Relaxed structures: FeNiSe2

In FeNiSe2, every Fe atom was replaced by Cr, Mn or Co. Each began in the structure of FeNiSe2, and the atoms and the lattice relaxed within its symmetry.

MnNiSe2 (P-3m1), spin-polarized, relaxed in PBEsol (VASP):
{"group": "P-3m1", "cell": {"a": 3.637, "c": 5.528}, "sites": [["Mn", "1a", 0, 0, 0], ["Ni", "1b", 0, 0, 0.5], ["Se", "2d", "1/3", "2/3", 0.2643]]}

CoNiSe2 (P-3m1), relaxed in PBEsol (VASP):
{"group": "P-3m1", "cell": {"a": 3.613, "c": 5.086}, "sites": [["Co", "1a", 0, 0, 0], ["Ni", "1b", 0, 0, 0.5], ["Se", "2d", "1/3", "2/3", 0.2377]]}

MnNiSe2 (P-3m1), held on the lattice of FeNiSe2, spin-polarized, relaxed in PBEsol (VASP):
{"group": "P-3m1", "cell": {"a": 3.593, "c": 5.117}, "sites": [["Mn", "1a", 0, 0, 0], ["Ni", "1b", 0, 0, 0.5], ["Se", "2d", "1/3", "2/3", 0.2581]]}
